Relaxed structures: Mo3ReS4Se4

Biaxial strain was applied to Mo3ReS4Se4 in the (0001) plane. Positive strain is tensile. Indices refer to the conventional cell of the ordered crystal (P-6m2). The atoms and the rest of the lattice relaxed, so that the only stress is the imposed one.

Mo3ReS4Se4 (P-6m2), -1% biaxial strain in the (0001) plane, spin-polarized, relaxed in PBE+D3(BJ) (GPAW):
{"group": "P-6m2", "cell": {"a": 3.196, "c": 24.633}, "sites": [["Mo", "1e", "2/3", "1/3", 0], ["Mo", "2h", "1/3", "2/3", 0.2509], ["Re", "1f", "2/3", "1/3", 0.5], ["S", "2h", "1/3", "2/3", 0.4384], ["S", "2i", "2/3", "1/3", 0.1885], ["Se", "2h", "1/3", "2/3", 0.0691], ["Se", "2i", "2/3", "1/3", 0.3205]]}

Mo3ReS4Se4 (P-6m2), +1% biaxial strain in the (0001) plane, spin-polarized, relaxed in PBE+D3(BJ) (GPAW):
{"group": "P-6m2", "cell": {"a": 3.261, "c": 24.448}, "sites": [["Mo", "1e", "2/3", "1/3", 0], ["Mo", "2h", "1/3", "2/3", 0.2509], ["Re", "1f", "2/3", "1/3", 0.5], ["S", "2h", "1/3", "2/3", 0.4398], ["S", "2i", "2/3", "1/3", 0.1889], ["Se", "2h", "1/3", "2/3", 0.0687], ["Se", "2i", "2/3", "1/3", 0.3201]]}

Mo3ReS4Se4 (P-6m2), +2% biaxial strain in the (0001) plane, spin-polarized, relaxed in PBE+D3(BJ) (GPAW):
{"group": "P-6m2", "cell": {"a": 3.293, "c": 24.369}, "sites": [["Mo", "1e", "2/3", "1/3", 0], ["Mo", "2h", "1/3", "2/3", 0.2509], ["Re", "1f", "2/3", "1/3", 0.5], ["S", "2h", "1/3", "2/3", 0.4405], ["S", "2i", "2/3", "1/3", 0.1891], ["Se", "2h", "1/3", "2/3", 0.0684], ["Se", "2i", "2/3", "1/3", 0.3198]]}

Mo3ReS4Se4 (P-6m2), +2% biaxial strain in the (0001) plane, other dimensions held, spin-polarized, relaxed in PBE+D3(BJ) (GPAW):
{"group": "P-6m2", "cell": {"a": 3.293, "c": 24.535}, "sites": [["Mo", "1e", "2/3", "1/3", 0], ["Mo", "2h", "1/3", "2/3", 0.2509], ["Re", "1f", "2/3", "1/3", 0.5], ["S", "2h", "1/3", "2/3", 0.4409], ["S", "2i", "2/3", "1/3", 0.1894], ["Se", "2h", "1/3", "2/3", 0.068], ["Se", "2i", "2/3", "1/3", 0.3194]]}
